Co2NiRuAl4 (Pmm2)

This crystal was derived from Co2NiCuAl4 (Pmm2; itself made from NiAl by substitution) by replacing Cu by Ru.

We optimised the atoms and lattice with plane-wave PBEsol in our DFT code, keeping the symmetry. For comparison we relaxed it with the hybrid HISS (our DFT code), the machine-learned potential MACE-MPA-0 and r2SCAN (our DFT code).

Computing times, on virtual CPUs of a shared AMD EPYC server
Method | k-points | One run
PBEsol (our DFT code) | 12×9×4 | 1.9 min on 1 CPU
OFR2 (VASP) | 12×9×4 | not given
r2SCAN (our DFT code) | 12×9×4 | 1.8 min on 1 CPU
HISS (our DFT code) | 10×7×3 | 1.7 min on 4 CPUs
MACE-MPA-0 | n/a | under 1 s on 1 CPU
One run is the wall time to compute the 8-atom cell from scratch, at fixed geometry with those k-points, plus any analysis of its bands, orbitals and charges, which differs between methods.

HISS tends to make a metal's bands too wide and its moments too large, so a GGA is often nearer to measurement. HISS is a doubly range-separated hybrid on PBE, with exact exchange only at middle range. The density of states is a broadened average over interpolated bands, and can be 20% or more from the value at the Fermi level itself. The spins were started parallel, and another order may lie lower.

The crystal is orthorhombic (Pmm2). Its primitive cell in extended XYZ format, in Å:
8
Lattice="2.9487 0 0 0 4.0185 0 0 0 8.0331" pbc="T T T"
Al 1.474 0 2.053
Al 1.474 2.009 3.987
Al 1.474 0 5.972
Al 1.474 2.009 0.044
Co 0 2.009 2.064
Co 0 0 4.037
Ni 0 2.009 5.969
Ru 0 0 8.007

Property | PBEsol | HISS | MACE-MPA-0 | r2SCAN
Formation energy (eV/atom) | −0.650 | n/a | −0.646 | −0.645
Spin moment per atom (μB) | 0.03 | 0.28 | n/a | 0.06
Volume per atom (Å³) | 11.90 | n/a | 12.26 | 11.96
Bulk modulus (GPa) | 194 | n/a | 187 | 193
Density of states at E_F (states/eV per atom) | 0.37 | 0.27 | n/a | 0.28
Shear modulus (GPa) | 117 | n/a | 105 | 124
Debye temperature from elasticity (K) | 603 | n/a | 576 | 622
Highest phonon at Γ (cm⁻¹) | 414 | n/a | 374 | 416

It has no band gap in PBEsol. It has none in HISS either.

At 0 K, PBEsol finds no imaginary vibration at the zone centre.